BaNi2GeAs (C2/m)

The starting structure is that of BaNi2As2 (I4/mmm), with 1/2 of the As replaced by Ge in one ordered arrangement.

Structure relaxed by PBEsol in the program VASP. Relaxed separately: the machine-learned potential SevenNet-0.

Computing times, on virtual CPUs of a shared server
Method | k-points | One run
PBEsol (VASP) | 8×8×4 | 3.2 min on 8 CPUs
SevenNet-0 | n/a | under 1 s on 1 CPU
One run is the wall time to compute the 10-atom cell from scratch, at fixed geometry with those k-points, plus any analysis of its bands, orbitals and charges, which differs between methods.

A machine-learned potential finds that this structure, once disturbed, distorts and gains at least 16 meV per atom. The density of states is a broadened average over interpolated bands, and can be 20% or more from the value at the Fermi level itself. The properties listed below are for a state with no moment on Ni.

Formation energy (eV/atom): PBEsol gives −0.585, SevenNet-0 gives −0.615
Volume per atom (Å³): PBEsol gives 19.57, SevenNet-0 gives 20.29
Bulk modulus (GPa): SevenNet-0 gives 60
Density of states at E_F (states/eV per atom): PBEsol gives 0.65

It has no band gap in PBEsol.

At 0 K, SevenNet-0 finds no imaginary vibration in a supercell of 80 atoms.

The crystal is monoclinic (C2/m). Its primitive cell in fractional coordinates:
a, b, c = 6.361, 6.361, 8.484 Å; α, β, γ = 111.08°, 111.08°, 38.06°
Ni 0.248 0.248 0.5987
Ni 0.7515 0.7515 0.9033
Ni 0.2485 0.2485 0.0967
Ni 0.752 0.752 0.4013
Ge 0.3423 0.3423 0.4044
Ge 0.6577 0.6577 0.5956
As 0.3383 0.3383 0.8979
As 0.6617 0.6617 0.1021
Ba 0 0 0.7551
Ba 0 0 0.2449